Relaxed structures: Mo5B2Si

The amount of Cr in Mo5B2Si was varied, by putting it in place of one Mo atom (4-fold site) in cells of 32 and 16 atoms. In each cell the atoms and the lattice relaxed.

Mo5B2Si (I4/mcm), relaxed in PBEsol:
{"group": "I4/mcm", "cell": {"a": 5.997, "c": 11.024}, "sites": [["B", "8h", 0.1213, 0.3787, 0.5], ["Mo", "4c", 0, 0, 0], ["Mo", "16l", 0.1645, 0.3355, 0.1393], ["Si", "4a", 0, 0, 0.25]]}

Mo5B2Si (I4/mcm), relaxed in r2SCAN+rVV10:
{"group": "I4/mcm", "cell": {"a": 6.012, "c": 11.069}, "sites": [["B", "8h", 0.1201, 0.3799, 0.5], ["Mo", "4c", 0, 0, 0], ["Mo", "16l", 0.1651, 0.3349, 0.1391], ["Si", "4a", 0, 0, 0.25]]}

Cr substituting for Mo (4-fold site) in Mo5B2Si (I4/mcm), 5% Cr, relaxed in PBEsol:
{"group": "C2/m", "cell": {"a": 8.443, "b": 11.013, "c": 8.437, "beta": 90.0}, "sites": [["B", "4i", 0.1261, 0, 0.2451], ["B", "4i", 0.13, 0.5, 0.7506], ["B", "4i", 0.245, 0, 0.8741], ["B", "4i", 0.2491, 0, 0.6298], ["Cr", "2a", 0, 0, 0], ["Mo", "2b", 0, 0.5, 0], ["Mo", "2c", 0, 0, 0.5], ["Mo", "2d", 0, 0.5, 0.5], ["Mo", "8j", 0.0834, 0.1385, 0.7528], ["Mo", "8j", 0.0859, 0.3609, 0.249], ["Mo", "8j", 0.2474, 0.1384, 0.0837], ["Mo", "8j", 0.2492, 0.1394, 0.4142], ["Si", "4g", 0, 0.2502, 0], ["Si", "4h", 0, 0.2501, 0.5]]}

Cr substituting for Mo (4-fold site) in Mo5B2Si (I4/mcm), 5% Cr, relaxed in r2SCAN+rVV10:
{"group": "C2/m", "cell": {"a": 8.462, "b": 11.062, "c": 8.456, "beta": 90.01}, "sites": [["B", "4i", 0.1275, 0, 0.2454], ["B", "4i", 0.1313, 0.5, 0.7507], ["B", "4i", 0.2453, 0, 0.8728], ["B", "4i", 0.2491, 0, 0.6311], ["Cr", "2a", 0, 0, 0], ["Mo", "2b", 0, 0.5, 0], ["Mo", "2c", 0, 0, 0.5], ["Mo", "2d", 0, 0.5, 0.5], ["Mo", "8j", 0.0826, 0.1382, 0.753], ["Mo", "8j", 0.0851, 0.3611, 0.249], ["Mo", "8j", 0.2472, 0.138, 0.0827], ["Mo", "8j", 0.2492, 0.1392, 0.4151], ["Si", "4g", 0, 0.2503, 0], ["Si", "4h", 0, 0.25, 0.5]]}

Cr substituting for Mo (4-fold site) in Mo5B2Si (I4/mcm), 10% Cr, relaxed in PBEsol:
{"group": "I4/m", "cell": {"a": 5.942, "c": 10.989}, "sites": [["B", "8h", 0.1195, 0.3722, 0], ["Cr", "2a", 0, 0, 0], ["Mo", "2b", 0, 0, 0.5], ["Mo", "16i", 0.1638, 0.6674, 0.1382], ["Si", "4e", 0, 0, 0.25]]}

Cr substituting for Mo (4-fold site) in Mo5B2Si (I4/mcm), 10% Cr, relaxed in r2SCAN+rVV10:
{"group": "I4/m", "cell": {"a": 5.954, "c": 11.039}, "sites": [["B", "8h", 0.1181, 0.3744, 0], ["Cr", "2a", 0, 0, 0], ["Mo", "2b", 0, 0, 0.5], ["Mo", "16i", 0.1646, 0.6688, 0.1378], ["Si", "4e", 0, 0, 0.2504]]}
